Relaxed structures: CoSi

Biaxial strain was applied to CoSi in the (001) plane. Positive strain is tensile. The atoms and the rest of the lattice relaxed, so that the only stress is the imposed one.

CoSi (Pm-3m), -0.75% biaxial strain in the (001) plane, spin-polarized, relaxed in r2SCAN (our DFT code):
{"group": "P4/mmm", "cell": {"a": 2.742, "c": 2.783}, "sites": [["Co", "1a", 0, 0, 0], ["Si", "1d", 0.5, 0.5, 0.5]]}

CoSi (Pm-3m), -0.75% biaxial strain in the (001) plane, spin-polarized, relaxed in PBEsol (our DFT code):
{"group": "P4/mmm", "cell": {"a": 2.733, "c": 2.807}, "sites": [["Co", "1a", 0, 0, 0], ["Si", "1d", 0.5, 0.5, 0.5]]}

CoSi (Pm-3m), -0.75% biaxial strain in the (001) plane, spin-polarized, relaxed in HSE06 (our DFT code):
{"group": "P4/mmm", "cell": {"a": 2.742, "c": 2.787}, "sites": [["Co", "1a", 0, 0, 0], ["Si", "1d", 0.5, 0.5, 0.5]]}

CoSi (Pm-3m), -1.5% biaxial strain in the (001) plane, spin-polarized, relaxed in HSE06 (our DFT code):
{"group": "P4/mmm", "cell": {"a": 2.721, "c": 2.808}, "sites": [["Co", "1a", 0, 0, 0], ["Si", "1d", 0.5, 0.5, 0.5]]}

CoSi (Pm-3m), -2.25% biaxial strain in the (001) plane, spin-polarized, relaxed in r2SCAN (our DFT code):
{"group": "P4/mmm", "cell": {"a": 2.701, "c": 2.849}, "sites": [["Co", "1a", 0, 0, 0], ["Si", "1d", 0.5, 0.5, 0.5]]}

CoSi (Pm-3m), -2.25% biaxial strain in the (001) plane, spin-polarized, relaxed in PBEsol (our DFT code):
{"group": "P4/mmm", "cell": {"a": 2.692, "c": 2.885}, "sites": [["Co", "1a", 0, 0, 0], ["Si", "1d", 0.5, 0.5, 0.5]]}

CoSi (Pm-3m), -2.25% biaxial strain in the (001) plane, spin-polarized, relaxed in LDA (VASP):
{"group": "P4/mmm", "cell": {"a": 2.672, "c": 2.867}, "sites": [["Co", "1a", 0, 0, 0], ["Si", "1d", 0.5, 0.5, 0.5]]}

CoSi (Pm-3m), -2.25% biaxial strain in the (001) plane, spin-polarized, relaxed in HSE06 (our DFT code):
{"group": "P4/mmm", "cell": {"a": 2.7, "c": 2.83}, "sites": [["Co", "1a", 0, 0, 0], ["Si", "1d", 0.5, 0.5, 0.5]]}

CoSi (Pm-3m), -2.25% biaxial strain in the (001) plane, other dimensions held, spin-polarized, relaxed in r2SCAN (our DFT code):
{"group": "P4/mmm", "cell": {"a": 2.701, "c": 2.763}, "sites": [["Co", "1a", 0, 0, 0], ["Si", "1d", 0.5, 0.5, 0.5]]}

CoSi (Pm-3m), -2.25% biaxial strain in the (001) plane, other dimensions held, spin-polarized, relaxed in PBEsol (our DFT code):
{"group": "P4/mmm", "cell": {"a": 2.692, "c": 2.753}, "sites": [["Co", "1a", 0, 0, 0], ["Si", "1d", 0.5, 0.5, 0.5]]}

CoSi (Pm-3m), -2.25% biaxial strain in the (001) plane, other dimensions held, spin-polarized, relaxed in HSE06 (our DFT code):
{"group": "P4/mmm", "cell": {"a": 2.7, "c": 2.762}, "sites": [["Co", "1a", 0, 0, 0], ["Si", "1d", 0.5, 0.5, 0.5]]}
